Relaxed structures: TiCu4Al

In TiCu4Al, a fraction x of the Cu atoms was replaced by Ag. Every composition used one cell of 6 atoms with 4 of these sites, and the atoms and the lattice relaxed.

TiCu4Al (Cmmm), relaxed in PBEsol (GPAW):
{"group": "Cmmm", "cell": {"a": 4.317, "b": 8.126, "c": 4.313}, "sites": [["Al", "2c", 0, 0.5, 0.5], ["Cu", "4i", 0, 0.3308, 0], ["Cu", "4j", 0, 0.1732, 0.5], ["Ti", "2a", 0, 0, 0]]}

TiCu3AgAl (Amm2), relaxed in PBEsol (GPAW):
{"group": "Amm2", "cell": {"a": 4.382, "b": 4.43, "c": 8.377}, "sites": [["Ag", "2a", 0, 0, 0.3309], ["Al", "2b", 0.5, 0, 0.5081], ["Cu", "2a", 0, 0, 0.6672], ["Cu", "2b", 0.5, 0, 0.1647], ["Cu", "2b", 0.5, 0, 0.827], ["Ti", "2a", 0, 0, 0.0021]]}

TiCu2Ag2Al (Amm2), relaxed in PBEsol (GPAW):
{"group": "Amm2", "cell": {"a": 4.476, "b": 4.48, "c": 8.608}, "sites": [["Ag", "2a", 0, 0, 0.6688], ["Ag", "2b", 0.5, 0, 0.1727], ["Al", "2b", 0.5, 0, 0.4905], ["Cu", "2a", 0, 0, 0.3388], ["Cu", "2b", 0.5, 0, 0.8385], ["Ti", "2a", 0, 0, 0.9905]]}

TiCuAg3Al (Amm2), relaxed in PBEsol (GPAW):
{"group": "Amm2", "cell": {"a": 4.574, "b": 4.616, "c": 8.703}, "sites": [["Ag", "2a", 0, 0, 0.3374], ["Ag", "2a", 0, 0, 0.6679], ["Ag", "2b", 0.5, 0, 0.1653], ["Al", "2b", 0.5, 0, 0.4968], ["Cu", "2b", 0.5, 0, 0.8381], ["Ti", "2a", 0, 0, 0.9945]]}

TiAg4Al (Cmmm), relaxed in PBEsol (GPAW):
{"group": "Cmmm", "cell": {"a": 4.688, "b": 8.806, "c": 4.688}, "sites": [["Ag", "4i", 0, 0.3364, 0], ["Ag", "4j", 0, 0.1638, 0.5], ["Al", "2c", 0, 0.5, 0.5], ["Ti", "2a", 0, 0, 0]]}
